Computed properties of La6AlSb2 (P-62m)

The starting structure is a calculated one from the Alexandria database (agm002197539).

How was it computed?
The geometry is from r2SCAN (our DFT code, 500 eV cutoff) under symmetry constraints. Single-point runs followed with the hybrid HSE06 (our DFT code). Values from PBEsol (our DFT code) and the machine-learned potential PET-OMAD-S follow a separate relaxation.

Computing times, on virtual CPUs of a shared AMD EPYC server
Method | k-points | One run
r2SCAN (our DFT code) | 4×4×7 | 84 s on 1 CPU
r2SCAN (VASP) | 4×4×7 | not given
PBEsol (our DFT code) | 4×4×7 | 49 s on 1 CPU
r2SCAN+D3(BJ) (our DFT code) | 4×4×7 | 74 s on 2 CPUs
rMS-RPBEl (VASP) | 4×4×7 | not given
HSE06 (our DFT code) | 4×4×7 | 3.2 min on 4 CPUs
HSE12 (our DFT code) | 4×4×7 | 2.4 min on 4 CPUs
PET-OMAD-S | n/a | under 1 s on 1 CPU
One run is the wall time to compute the 9-atom cell from scratch, at fixed geometry with those k-points, plus any analysis of its bands, orbitals and charges, which differs between methods.

HSE06 tends to make a metal's bands too wide and its moments too large, so a GGA is often nearer to measurement. The density of states is a broadened average over interpolated bands, and can be 20% or more from the value at the Fermi level itself.

Where are the atoms?
data_La6AlSb2
_symmetry_space_group_name_H-M 'P-62m'
_symmetry_Int_Tables_number 189
_cell_length_a 8.61
_cell_length_b 8.61
_cell_length_c 4.575
_cell_angle_alpha 90
_cell_angle_beta 90
_cell_angle_gamma 120
loop_
_atom_site_label
_atom_site_fract_x
_atom_site_fract_y
_atom_site_fract_z
Al1 0 0 0
Sb1 0.3333 0.6667 0.5
La1 0 0.4323 0
La2 0 0.7542 0.5

What does the calculation predict?
Property | Method and value
Formation energy (eV/atom) | r2SCAN gives −0.778, PBEsol gives −0.669, PET-OMAD-S gives −0.676
Volume per atom (Å³) | r2SCAN gives 32.63, PBEsol gives 30.89, PET-OMAD-S gives 31.49
Bulk modulus (GPa) | PBEsol gives 51
Density of states at E_F (states/eV per atom) | r2SCAN gives 1.22, HSE06 gives 0.98, PBEsol gives 1.22
Shear modulus (GPa) | PBEsol gives 18
Debye temperature from elasticity (K) | PBEsol gives 174

It has no band gap in r2SCAN, and the states at the Fermi level are mainly La d. It has none in HSE06 or HSE12 either.

What is known of its stability?
At 0 K, PBEsol finds no imaginary vibration at the zone centre, though PET-OMAD-S finds it unstable, with imaginary vibration at the zone centre (down to 73i cm⁻¹).